Relaxed structures: Pb3Cd3S2Se4

In Pb3Cd3S2Se4, every Cd atom was replaced by Mg, Zn or Hg. Each began in the structure of Pb3Cd3S2Se4, and the atoms and the lattice relaxed within its symmetry.

Pb3Cd3S2Se4 (P4mm), unstable to distortion according to a learned potential, relaxed in PBE (VASP):
{"group": "P4mm", "cell": {"a": 4.23, "c": 17.528}, "sites": [["Cd", "1a", 0, 0, 0.3234], ["Cd", "1a", 0, 0, 0.997], ["Cd", "1b", 0.5, 0.5, 0.8391], ["Pb", "1a", 0, 0, 0.6817], ["Pb", "1b", 0.5, 0.5, 0.1619], ["Pb", "1b", 0.5, 0.5, 0.498], ["S", "1a", 0, 0, 0.1613], ["S", "1a", 0, 0, 0.8432], ["Se", "1a", 0, 0, 0.489], ["Se", "1b", 0.5, 0.5, 0.3303], ["Se", "1b", 0.5, 0.5, 0.6832], ["Se", "1b", 0.5, 0.5, 0.9919]]}

Pb3Mg3S2Se4 (P4mm), unstable to distortion according to a learned potential, relaxed in PBE (VASP):
{"group": "P4mm", "cell": {"a": 4.177, "c": 17.329}, "sites": [["Mg", "1a", 0, 0, 0.3205], ["Mg", "1a", 0, 0, 0.9963], ["Mg", "1b", 0.5, 0.5, 0.8429], ["Pb", "1a", 0, 0, 0.6846], ["Pb", "1b", 0.5, 0.5, 0.161], ["Pb", "1b", 0.5, 0.5, 0.4975], ["S", "1a", 0, 0, 0.1592], ["S", "1a", 0, 0, 0.848], ["Se", "1a", 0, 0, 0.4778], ["Se", "1b", 0.5, 0.5, 0.3288], ["Se", "1b", 0.5, 0.5, 0.692], ["Se", "1b", 0.5, 0.5, 0.9914]]}

Pb3Zn3S2Se4 (P4mm), unstable to distortion according to a learned potential, relaxed in PBE (VASP):
{"group": "P4mm", "cell": {"a": 4.163, "c": 17.336}, "sites": [["Pb", "1a", 0, 0, 0.6755], ["Pb", "1b", 0.5, 0.5, 0.1686], ["Pb", "1b", 0.5, 0.5, 0.4976], ["S", "1a", 0, 0, 0.1887], ["S", "1a", 0, 0, 0.8381], ["Se", "1a", 0, 0, 0.4772], ["Se", "1b", 0.5, 0.5, 0.3344], ["Se", "1b", 0.5, 0.5, 0.6989], ["Se", "1b", 0.5, 0.5, 0.9839], ["Zn", "1a", 0, 0, 0.3253], ["Zn", "1a", 0, 0, 0.9701], ["Zn", "1b", 0.5, 0.5, 0.8417]]}

Pb3Hg3S2Se4 (P4mm), unstable to distortion according to a learned potential, relaxed in PBE (VASP):
{"group": "P4mm", "cell": {"a": 4.253, "c": 17.6}, "sites": [["Hg", "1a", 0, 0, 0.3227], ["Hg", "1a", 0, 0, 0.9959], ["Hg", "1b", 0.5, 0.5, 0.8382], ["Pb", "1a", 0, 0, 0.6821], ["Pb", "1b", 0.5, 0.5, 0.1588], ["Pb", "1b", 0.5, 0.5, 0.4995], ["S", "1a", 0, 0, 0.1532], ["S", "1a", 0, 0, 0.8442], ["Se", "1a", 0, 0, 0.5037], ["Se", "1b", 0.5, 0.5, 0.3298], ["Se", "1b", 0.5, 0.5, 0.6818], ["Se", "1b", 0.5, 0.5, 0.9901]]}

Pb3Hg3S2Se4 (P4mm), held on the lattice of Pb3Cd3S2Se4, relaxed in r2SCAN (VASP):
{"group": "P4mm", "cell": {"a": 4.204, "c": 17.392}, "sites": [["Hg", "1a", 0, 0, 0.3222], ["Hg", "1a", 0, 0, 0.9961], ["Hg", "1b", 0.5, 0.5, 0.8385], ["Pb", "1a", 0, 0, 0.6819], ["Pb", "1b", 0.5, 0.5, 0.1597], ["Pb", "1b", 0.5, 0.5, 0.4996], ["S", "1a", 0, 0, 0.1561], ["S", "1a", 0, 0, 0.8435], ["Se", "1a", 0, 0, 0.4995], ["Se", "1b", 0.5, 0.5, 0.3303], ["Se", "1b", 0.5, 0.5, 0.6818], ["Se", "1b", 0.5, 0.5, 0.9908]]}

Pb3Hg3S2Se4 (P4mm), held on the lattice of Pb3Cd3S2Se4, relaxed in PBE (VASP):
{"group": "P4mm", "cell": {"a": 4.233, "c": 17.529}, "sites": [["Hg", "1a", 0, 0, 0.3226], ["Hg", "1a", 0, 0, 0.9962], ["Hg", "1b", 0.5, 0.5, 0.838], ["Pb", "1a", 0, 0, 0.6815], ["Pb", "1b", 0.5, 0.5, 0.1594], ["Pb", "1b", 0.5, 0.5, 0.4997], ["S", "1a", 0, 0, 0.1545], ["S", "1a", 0, 0, 0.8438], ["Se", "1a", 0, 0, 0.5028], ["Se", "1b", 0.5, 0.5, 0.33], ["Se", "1b", 0.5, 0.5, 0.681], ["Se", "1b", 0.5, 0.5, 0.9905]]}
